Relaxed structures: SrSnSSe

In SrSnSSe, every Sr atom was replaced by Ca or Pb. Each began in the structure of SrSnSSe, and the atoms and the lattice relaxed within its symmetry.

SrSnSSe (Pmm2), relaxed in PBEsol (VASP):
{"group": "Pmm2", "cell": {"a": 4.222, "b": 5.946, "c": 4.352}, "sites": [["S", "1b", 0, 0.5, 0.0603], ["Se", "1c", 0.5, 0, 0.4953], ["Sn", "1d", 0.5, 0.5, 0.4623], ["Sr", "1a", 0, 0, 0.9988]]}

SrSnSSe (Pmm2), relaxed in LDA (GPAW):
{"group": "Pmm2", "cell": {"a": 4.178, "b": 5.885, "c": 4.295}, "sites": [["S", "1b", 0, 0.5, 0.0577], ["Se", "1c", 0.5, 0, 0.4956], ["Sn", "1d", 0.5, 0.5, 0.4646], ["Sr", "1a", 0, 0, 0.9987]]}

SrSnSSe (Pmm2), relaxed in optB88-vdW (SIESTA):
{"group": "Pmm2", "cell": {"a": 4.305, "b": 6.075, "c": 4.394}, "sites": [["S", "1b", 0, 0.5, 0.0463], ["Se", "1c", 0.5, 0, 0.5007], ["Sn", "1d", 0.5, 0.5, 0.4669], ["Sr", "1a", 0, 0, 0.0027]]}

CaSnSSe (Pmm2), relaxed in PBEsol (VASP):
{"group": "Pmm2", "cell": {"a": 4.108, "b": 5.818, "c": 4.124}, "sites": [["Ca", "1a", 0, 0, 0.0057], ["S", "1b", 0, 0.5, 0.0213], ["Se", "1c", 0.5, 0, 0.5041], ["Sn", "1d", 0.5, 0.5, 0.4854]]}

CaSnSSe (Pmm2), relaxed in LDA (GPAW):
{"group": "Pmm2", "cell": {"a": 4.064, "b": 5.753, "c": 4.07}, "sites": [["Ca", "1a", 0, 0, 0.0054], ["S", "1b", 0, 0.5, 0.0153], ["Se", "1c", 0.5, 0, 0.5044], ["Sn", "1d", 0.5, 0.5, 0.4916]]}

PbSnSSe (Pmm2), relaxed in PBEsol (VASP):
{"group": "Pmm2", "cell": {"a": 4.183, "b": 5.926, "c": 4.284}, "sites": [["Pb", "1a", 0, 0, 0.9968], ["S", "1b", 0, 0.5, 0.0481], ["Se", "1c", 0.5, 0, 0.5053], ["Sn", "1d", 0.5, 0.5, 0.4664]]}

PbSnSSe (Pmm2), relaxed in LDA (GPAW):
{"group": "Pmm2", "cell": {"a": 4.14, "b": 5.862, "c": 4.226}, "sites": [["Pb", "1a", 0, 0, 0.9967], ["S", "1b", 0, 0.5, 0.0446], ["Se", "1c", 0.5, 0, 0.506], ["Sn", "1d", 0.5, 0.5, 0.4693]]}

PbSnSSe (Pmm2), relaxed in optB88-vdW (SIESTA):
{"group": "Pmm2", "cell": {"a": 4.289, "b": 6.079, "c": 4.387}, "sites": [["Pb", "1a", 0, 0, 0.9963], ["S", "1b", 0, 0.5, 0.0444], ["Se", "1c", 0.5, 0, 0.5076], ["Sn", "1d", 0.5, 0.5, 0.4683]]}

CaSnSSe (Pmm2), held on the lattice of SrSnSSe, relaxed in PBEsol (VASP):
{"group": "Pmm2", "cell": {"a": 4.222, "b": 5.946, "c": 4.352}, "sites": [["Ca", "1a", 0, 0, 0.0086], ["S", "1b", 0, 0.5, 0.0497], ["Se", "1c", 0.5, 0, 0.5008], ["Sn", "1d", 0.5, 0.5, 0.4575]]}

CaSnSSe (Pmm2), held on the lattice of SrSnSSe, relaxed in LDA (GPAW):
{"group": "Pmm2", "cell": {"a": 4.178, "b": 5.885, "c": 4.295}, "sites": [["Ca", "1a", 0, 0, 0.0083], ["S", "1b", 0, 0.5, 0.047], ["Se", "1c", 0.5, 0, 0.5013], ["Sn", "1d", 0.5, 0.5, 0.46]]}

CaSnSSe (Pmm2), held on the lattice of SrSnSSe, relaxed in r2SCAN (VASP):
{"group": "Pmm2", "cell": {"a": 4.251, "b": 6.018, "c": 4.464}, "sites": [["Ca", "1a", 0, 0, 0.0078], ["S", "1b", 0, 0.5, 0.0631], ["Se", "1c", 0.5, 0, 0.4968], ["Sn", "1d", 0.5, 0.5, 0.449]]}

CaSnSSe (Pmm2), held on the lattice of SrSnSSe, relaxed in optB88-vdW (SIESTA):
{"group": "Pmm2", "cell": {"a": 4.305, "b": 6.075, "c": 4.393}, "sites": [["Ca", "1a", 0, 0, 0.0089], ["S", "1b", 0, 0.5, 0.0393], ["Se", "1c", 0.5, 0, 0.5046], ["Sn", "1d", 0.5, 0.5, 0.4638]]}
